Relaxed structures: Ti2MoNiSi4

In Ti2MoNiSi4, a fraction x of the Mo atoms was replaced by W. Every composition used one cell of 16 atoms with 2 of these sites, and the atoms and the lattice relaxed.

Ti2WNiSi4 (Pm), relaxed in PBEsol (VASP):
{"group": "Pm", "cell": {"a": 4.765, "b": 3.548, "c": 6.662, "beta": 98.99}, "sites": [["Ni", "1a", 0.2903, 0, 0.7375], ["Si", "1a", 0.6467, 0, 0.0155], ["Si", "1a", 0.8705, 0, 0.5297], ["Si", "1b", 0.2711, 0.5, 0.498], ["Si", "1b", 0.3044, 0.5, 0.9535], ["Ti", "1a", 0.1497, 0, 0.1932], ["Ti", "1b", 0.7943, 0.5, 0.7884], ["W", "1b", 0.673, 0.5, 0.2842]]}
